Relaxed structures: Sr2Ga3Al5

In Sr2Ga3Al5, every Ga atom was replaced by Si, Zn or Ge. Each began in the structure of Sr2Ga3Al5, and the atoms and the lattice relaxed within its symmetry.

Sr2Ga3Al5 (P-4m2), relaxed in PBEsol (our DFT code):
{"group": "P-4m2", "cell": {"a": 4.379, "c": 10.986}, "sites": [["Al", "1b", 0.5, 0.5, 0], ["Al", "1c", 0.5, 0.5, 0.5], ["Al", "1d", 0, 0, 0.5], ["Al", "2g", 0, 0.5, 0.6375], ["Ga", "1a", 0, 0, 0], ["Ga", "2g", 0, 0.5, 0.8686], ["Sr", "2g", 0, 0.5, 0.2457]]}

Sr2Ga3Al5 (P-4m2), relaxed in WC (GPAW):
{"group": "P-4m2", "cell": {"a": 4.397, "c": 11.04}, "sites": [["Al", "1b", 0.5, 0.5, 0], ["Al", "1c", 0.5, 0.5, 0.5], ["Al", "1d", 0, 0, 0.5], ["Al", "2g", 0, 0.5, 0.6364], ["Ga", "1a", 0, 0, 0], ["Ga", "2g", 0, 0.5, 0.8678], ["Sr", "2g", 0, 0.5, 0.2459]]}

Sr2Ga3Al5 (P-4m2), relaxed in GAM (VASP):
{"group": "P-4m2", "cell": {"a": 4.256, "c": 11.38}, "sites": [["Al", "1b", 0.5, 0.5, 0], ["Al", "1c", 0.5, 0.5, 0.5], ["Al", "1d", 0, 0, 0.5], ["Al", "2g", 0, 0.5, 0.6372], ["Ga", "1a", 0, 0, 0], ["Ga", "2g", 0, 0.5, 0.8614], ["Sr", "2g", 0, 0.5, 0.2641]]}

Sr2Ga3Al5 (P-4m2), relaxed in r2SCAN+rVV10 (our DFT code):
{"group": "P-4m2", "cell": {"a": 4.402, "c": 10.984}, "sites": [["Al", "1b", 0.5, 0.5, 0], ["Al", "1c", 0.5, 0.5, 0.5], ["Al", "1d", 0, 0, 0.5], ["Al", "2g", 0, 0.5, 0.6368], ["Ga", "1a", 0, 0, 0], ["Ga", "2g", 0, 0.5, 0.8691], ["Sr", "2g", 0, 0.5, 0.2449]]}

Sr2Si3Al5 (P-4m2), relaxed in PBEsol (our DFT code):
{"group": "P-4m2", "cell": {"a": 4.481, "c": 10.31}, "sites": [["Al", "1b", 0.5, 0.5, 0], ["Al", "1c", 0.5, 0.5, 0.5], ["Al", "1d", 0, 0, 0.5], ["Al", "2g", 0, 0.5, 0.6394], ["Si", "1a", 0, 0, 0], ["Si", "2g", 0, 0.5, 0.8859], ["Sr", "2g", 0, 0.5, 0.2467]]}

Sr2Si3Al5 (P-4m2), relaxed in WC (GPAW):
{"group": "P-4m2", "cell": {"a": 4.496, "c": 10.311}, "sites": [["Al", "1b", 0.5, 0.5, 0], ["Al", "1c", 0.5, 0.5, 0.5], ["Al", "1d", 0, 0, 0.5], ["Al", "2g", 0, 0.5, 0.6392], ["Si", "1a", 0, 0, 0], ["Si", "2g", 0, 0.5, 0.8861], ["Sr", "2g", 0, 0.5, 0.2468]]}

Sr2Si3Al5 (P-4m2), relaxed in GAM (VASP) (doubtful: it relaxed to a cell whose proportions differ from the given one's by over 8%):
{"group": "P-4m2", "cell": {"a": 4.247, "c": 10.566}, "sites": [["Al", "1b", 0.5, 0.5, 0], ["Al", "1c", 0.5, 0.5, 0.5], ["Al", "1d", 0, 0, 0.5], ["Al", "2g", 0, 0.5, 0.6494], ["Si", "1a", 0, 0, 0], ["Si", "2g", 0, 0.5, 0.8865], ["Sr", "2g", 0, 0.5, 0.2488]]}

Sr2Si3Al5 (P-4m2), relaxed in r2SCAN+rVV10 (our DFT code):
{"group": "P-4m2", "cell": {"a": 4.513, "c": 10.297}, "sites": [["Al", "1b", 0.5, 0.5, 0], ["Al", "1c", 0.5, 0.5, 0.5], ["Al", "1d", 0, 0, 0.5], ["Al", "2g", 0, 0.5, 0.638], ["Si", "1a", 0, 0, 0], ["Si", "2g", 0, 0.5, 0.8868], ["Sr", "2g", 0, 0.5, 0.2471]]}

Sr2Zn3Al5 (P-4m2), relaxed in WC (GPAW):
{"group": "P-4m2", "cell": {"a": 4.315, "c": 11.082}, "sites": [["Al", "1b", 0.5, 0.5, 0], ["Al", "1c", 0.5, 0.5, 0.5], ["Al", "1d", 0, 0, 0.5], ["Al", "2g", 0, 0.5, 0.6438], ["Sr", "2g", 0, 0.5, 0.2442], ["Zn", "1a", 0, 0, 0], ["Zn", "2g", 0, 0.5, 0.8727]]}

Sr2Zn3Al5 (P-4m2), relaxed in GAM (VASP):
{"group": "P-4m2", "cell": {"a": 4.206, "c": 11.465}, "sites": [["Al", "1b", 0.5, 0.5, 0], ["Al", "1c", 0.5, 0.5, 0.5], ["Al", "1d", 0, 0, 0.5], ["Al", "2g", 0, 0.5, 0.6385], ["Sr", "2g", 0, 0.5, 0.2622], ["Zn", "1a", 0, 0, 0], ["Zn", "2g", 0, 0.5, 0.8587]]}

Sr2Zn3Al5 (P-4m2), relaxed in r2SCAN+rVV10 (our DFT code):
{"group": "P-4m2", "cell": {"a": 4.323, "c": 11.134}, "sites": [["Al", "1b", 0.5, 0.5, 0], ["Al", "1c", 0.5, 0.5, 0.5], ["Al", "1d", 0, 0, 0.5], ["Al", "2g", 0, 0.5, 0.6426], ["Sr", "2g", 0, 0.5, 0.244], ["Zn", "1a", 0, 0, 0], ["Zn", "2g", 0, 0.5, 0.8723]]}

Sr2Ge3Al5 (P-4m2), relaxed in PBEsol (our DFT code):
{"group": "P-4m2", "cell": {"a": 4.577, "c": 10.452}, "sites": [["Al", "1b", 0.5, 0.5, 0], ["Al", "1c", 0.5, 0.5, 0.5], ["Al", "1d", 0, 0, 0.5], ["Al", "2g", 0, 0.5, 0.6326], ["Ge", "1a", 0, 0, 0], ["Ge", "2g", 0, 0.5, 0.8784], ["Sr", "2g", 0, 0.5, 0.2526]]}

Sr2Ge3Al5 (P-4m2), relaxed in WC (GPAW):
{"group": "P-4m2", "cell": {"a": 4.591, "c": 10.472}, "sites": [["Al", "1b", 0.5, 0.5, 0], ["Al", "1c", 0.5, 0.5, 0.5], ["Al", "1d", 0, 0, 0.5], ["Al", "2g", 0, 0.5, 0.632], ["Ge", "1a", 0, 0, 0], ["Ge", "2g", 0, 0.5, 0.8781], ["Sr", "2g", 0, 0.5, 0.2528]]}

Sr2Ge3Al5 (P-4m2), relaxed in GAM (VASP) (doubtful: it relaxed to a cell whose proportions differ from the given one's by over 8%):
{"group": "P-4m2", "cell": {"a": 4.277, "c": 11.703}, "sites": [["Al", "1b", 0.5, 0.5, 0], ["Al", "1c", 0.5, 0.5, 0.5], ["Al", "1d", 0, 0, 0.5], ["Al", "2g", 0, 0.5, 0.6334], ["Ge", "1a", 0, 0, 0], ["Ge", "2g", 0, 0.5, 0.8598], ["Sr", "2g", 0, 0.5, 0.276]]}

Sr2Ge3Al5 (P-4m2), relaxed in r2SCAN+rVV10 (our DFT code):
{"group": "P-4m2", "cell": {"a": 4.605, "c": 10.415}, "sites": [["Al", "1b", 0.5, 0.5, 0], ["Al", "1c", 0.5, 0.5, 0.5], ["Al", "1d", 0, 0, 0.5], ["Al", "2g", 0, 0.5, 0.6319], ["Ge", "1a", 0, 0, 0], ["Ge", "2g", 0, 0.5, 0.8798], ["Sr", "2g", 0, 0.5, 0.2519]]}

Sr2Si3Al5 (P-4m2), held on the lattice of Sr2Ga3Al5, relaxed in r2SCAN (our DFT code):
{"group": "P-4m2", "cell": {"a": 4.416, "c": 11.018}, "sites": [["Al", "1b", 0.5, 0.5, 0], ["Al", "1c", 0.5, 0.5, 0.5], ["Al", "1d", 0, 0, 0.5], ["Al", "2g", 0, 0.5, 0.6405], ["Si", "1a", 0, 0, 0], ["Si", "2g", 0, 0.5, 0.8872], ["Sr", "2g", 0, 0.5, 0.2434]]}

Sr2Si3Al5 (P-4m2), held on the lattice of Sr2Ga3Al5, relaxed in PBEsol (our DFT code):
{"group": "P-4m2", "cell": {"a": 4.379, "c": 10.986}, "sites": [["Al", "1b", 0.5, 0.5, 0], ["Al", "1c", 0.5, 0.5, 0.5], ["Al", "1d", 0, 0, 0.5], ["Al", "2g", 0, 0.5, 0.6431], ["Si", "1a", 0, 0, 0], ["Si", "2g", 0, 0.5, 0.8853], ["Sr", "2g", 0, 0.5, 0.2426]]}

Sr2Si3Al5 (P-4m2), held on the lattice of Sr2Ga3Al5, relaxed in WC (GPAW):
{"group": "P-4m2", "cell": {"a": 4.397, "c": 11.04}, "sites": [["Al", "1b", 0.5, 0.5, 0], ["Al", "1c", 0.5, 0.5, 0.5], ["Al", "1d", 0, 0, 0.5], ["Al", "2g", 0, 0.5, 0.6425], ["Si", "1a", 0, 0, 0], ["Si", "2g", 0, 0.5, 0.8856], ["Sr", "2g", 0, 0.5, 0.2429]]}

Sr2Si3Al5 (P-4m2), held on the lattice of Sr2Ga3Al5, relaxed in GAM (VASP):
{"group": "P-4m2", "cell": {"a": 4.256, "c": 11.381}, "sites": [["Al", "1b", 0.5, 0.5, 0], ["Al", "1c", 0.5, 0.5, 0.5], ["Al", "1d", 0, 0, 0.5], ["Al", "2g", 0, 0.5, 0.6473], ["Si", "1a", 0, 0, 0], ["Si", "2g", 0, 0.5, 0.8859], ["Sr", "2g", 0, 0.5, 0.2582]]}

Sr2Si3Al5 (P-4m2), held on the lattice of Sr2Ga3Al5, relaxed in r2SCAN+rVV10 (our DFT code):
{"group": "P-4m2", "cell": {"a": 4.402, "c": 10.985}, "sites": [["Al", "1b", 0.5, 0.5, 0], ["Al", "1c", 0.5, 0.5, 0.5], ["Al", "1d", 0, 0, 0.5], ["Al", "2g", 0, 0.5, 0.641], ["Si", "1a", 0, 0, 0], ["Si", "2g", 0, 0.5, 0.8867], ["Sr", "2g", 0, 0.5, 0.2433]]}
